Relaxed structures: Ga6P5As

One point defect at a time was put into Ga6P5As: Ga vacancy (site 3 of 6); Ga vacancy (site 6 of 6). The perfect cell has 36 atoms. Its lattice was held, and the atoms relaxed.

A neutral Ga vacancy (site 3 of 6) in Ga6P5As (Cm), 36-atom cell, spin-polarized, relaxed in PBE:
35
Lattice="-6.5782 -5.8764 -0.0008 -6.5782 5.8764 -0.0008 4.8286 0 -10.0158" pbc="T T T"
P -2.953 -1.96 -9.814
P 3.626 0.001 -9.813
P -2.935 1.959 -9.832
Ga -3.592 0.013 -8.569
Ga -3.592 3.905 -8.569
Ga -3.55 -3.918 -8.527
Ga 0.596 1.959 -8.066
Ga 0.563 -2.041 -8
Ga -6.015 0.082 -8.001
P -6.641 -1.954 -6.833
P -0.063 -0.005 -6.832
P -6.617 1.959 -6.656
P -2.237 -3.918 -6.489
P -2.282 -0.073 -6.51
P -2.282 3.99 -6.51
Ga -2.372 1.959 -5.316
Ga -2.96 -2.014 -5.173
Ga -9.538 0.056 -5.173
Ga -5.428 -1.9 -4.741
Ga 1.15 -0.058 -4.741
P -6.042 0.131 -3.663
P -6.042 3.786 -3.663
P -6.06 -3.918 -3.555
P -1.61 -1.965 -3.17
P -8.188 0.006 -3.171
P -1.66 1.959 -3.069
Ga -8.975 -1.899 -1.897
Ga -2.397 -0.06 -1.897
Ga -8.91 1.959 -1.94
Ga -4.864 -0.011 -1.617
Ga -4.864 3.928 -1.617
Ga -4.791 -3.918 -1.52
As -5.474 -1.949 -0.178
As -12.052 -0.01 -0.179
As -5.455 1.959 -0.217

A neutral Ga vacancy (site 6 of 6) in Ga6P5As (Cm), 36-atom cell, spin-polarized, relaxed in PBE:
35
Lattice="-6.5782 -5.8764 -0.0008 -6.5782 5.8764 -0.0008 4.8286 0 -10.0158" pbc="T T T"
P 3.67 0 -9.813
P -2.988 -1.824 -9.74
P -2.988 1.824 -9.74
Ga -3.496 -3.858 -8.594
Ga -3.496 3.858 -8.594
Ga 0.643 -1.893 -8.085
Ga 0.643 1.893 -8.085
Ga -6.477 0 -7.984
P -6.629 -2.032 -6.806
P -0.121 0 -6.809
P -6.629 2.032 -6.806
P -2.32 0 -6.621
P -2.271 -3.907 -6.487
P -2.271 3.907 -6.487
Ga -2.869 -1.879 -5.251
Ga -2.869 1.879 -5.251
Ga -9.479 0 -5.214
Ga -5.328 -1.947 -4.766
Ga 1.216 0 -4.81
Ga -5.328 1.947 -4.766
P -6.039 -3.92 -3.566
P -6.039 3.92 -3.566
P -6.054 0 -3.545
P -1.641 -1.956 -3.166
P -1.641 1.956 -3.166
P -8.242 0 -3.141
Ga -8.837 -1.983 -1.863
Ga -2.321 0 -1.919
Ga -8.837 1.983 -1.863
Ga -4.725 -3.836 -1.57
Ga -4.725 3.836 -1.57
Ga -4.787 0 -1.511
As -12.017 0 -0.298
As -5.539 -1.946 -0.161
As -5.539 1.946 -0.161
